Relaxed structures: ScTiCu4Al2

In ScTiCu4Al2, one Al atom in 8 (14-fold site) was replaced by Si or Hg. All runs used one cell of 32 atoms, in which the atoms and the lattice relaxed.

ScTiCu4Al2 (P4/mmm), relaxed in r2SCAN+SOC:
{"group": "P4/mmm", "cell": {"a": 4.287, "c": 6.073}, "sites": [["Al", "1b", 0, 0, 0.5], ["Al", "1c", 0.5, 0.5, 0], ["Cu", "4i", 0, 0.5, 0.2625], ["Sc", "1a", 0, 0, 0], ["Ti", "1d", 0.5, 0.5, 0.5]]}

Si substituting for Al (14-fold site) in ScTiCu4Al2 (P4/mmm), 1 in 8, relaxed in r2SCAN:
{"group": "I4/mmm", "cell": {"a": 8.539, "c": 12.168}, "sites": [["Al", "2b", 0, 0, 0.5], ["Al", "4c", 0, 0.5, 0], ["Al", "8f", 0.25, 0.25, 0.25], ["Cu", "16n", 0, 0.2486, 0.1308], ["Cu", "16n", 0, 0.2489, 0.3702], ["Sc", "8h", 0.2479, 0.2479, 0], ["Si", "2a", 0, 0, 0], ["Ti", "4d", 0, 0.5, 0.25], ["Ti", "4e", 0, 0, 0.25]]}

Si substituting for Al (14-fold site) in ScTiCu4Al2 (P4/mmm), 1 in 8, relaxed in PBEsol:
{"group": "I4/mmm", "cell": {"a": 8.504, "c": 12.104}, "sites": [["Al", "2b", 0, 0, 0.5], ["Al", "4c", 0, 0.5, 0], ["Al", "8f", 0.25, 0.25, 0.25], ["Cu", "16n", 0, 0.2484, 0.1303], ["Cu", "16n", 0, 0.2489, 0.3704], ["Sc", "8h", 0.248, 0.248, 0], ["Si", "2a", 0, 0, 0], ["Ti", "4d", 0, 0.5, 0.25], ["Ti", "4e", 0, 0, 0.2499]]}

Si substituting for Al (14-fold site) in ScTiCu4Al2 (P4/mmm), 1 in 8, relaxed in r2SCAN+SOC:
{"group": "I4/mmm", "cell": {"a": 8.538, "c": 12.168}, "sites": [["Al", "2b", 0, 0, 0.5], ["Al", "4c", 0, 0.5, 0], ["Al", "8f", 0.25, 0.25, 0.25], ["Cu", "16n", 0, 0.2486, 0.1308], ["Cu", "16n", 0, 0.2489, 0.3702], ["Sc", "8h", 0.248, 0.248, 0], ["Si", "2a", 0, 0, 0], ["Ti", "4d", 0, 0.5, 0.25], ["Ti", "4e", 0, 0, 0.25]]}

Hg substituting for Al (14-fold site) in ScTiCu4Al2 (P4/mmm), 1 in 8, relaxed in r2SCAN:
{"group": "I4/mmm", "cell": {"a": 8.601, "c": 12.202}, "sites": [["Al", "2b", 0, 0, 0.5], ["Al", "4c", 0, 0.5, 0], ["Al", "8f", 0.25, 0.25, 0.25], ["Cu", "16n", 0, 0.2506, 0.369], ["Cu", "16n", 0, 0.2569, 0.1355], ["Hg", "2a", 0, 0, 0], ["Sc", "8h", 0.2496, 0.2496, 0], ["Ti", "4d", 0, 0.5, 0.25], ["Ti", "4e", 0, 0, 0.2514]]}

Hg substituting for Al (14-fold site) in ScTiCu4Al2 (P4/mmm), 1 in 8, relaxed in PBEsol:
{"group": "I4/mmm", "cell": {"a": 8.563, "c": 12.135}, "sites": [["Al", "2b", 0, 0, 0.5], ["Al", "4c", 0, 0.5, 0], ["Al", "8f", 0.25, 0.25, 0.25], ["Cu", "16n", 0, 0.2504, 0.3693], ["Cu", "16n", 0, 0.2568, 0.135], ["Hg", "2a", 0, 0, 0], ["Sc", "8h", 0.2496, 0.2496, 0], ["Ti", "4d", 0, 0.5, 0.25], ["Ti", "4e", 0, 0, 0.2511]]}

Hg substituting for Al (14-fold site) in ScTiCu4Al2 (P4/mmm), 1 in 8, relaxed in r2SCAN+SOC:
{"group": "I4/mmm", "cell": {"a": 8.594, "c": 12.21}, "sites": [["Al", "2b", 0, 0, 0.5], ["Al", "4c", 0, 0.5, 0], ["Al", "8f", 0.25, 0.25, 0.25], ["Cu", "16n", 0, 0.2504, 0.369], ["Cu", "16n", 0, 0.2568, 0.1355], ["Hg", "2a", 0, 0, 0], ["Sc", "8h", 0.2494, 0.2494, 0], ["Ti", "4d", 0, 0.5, 0.25], ["Ti", "4e", 0, 0, 0.2512]]}
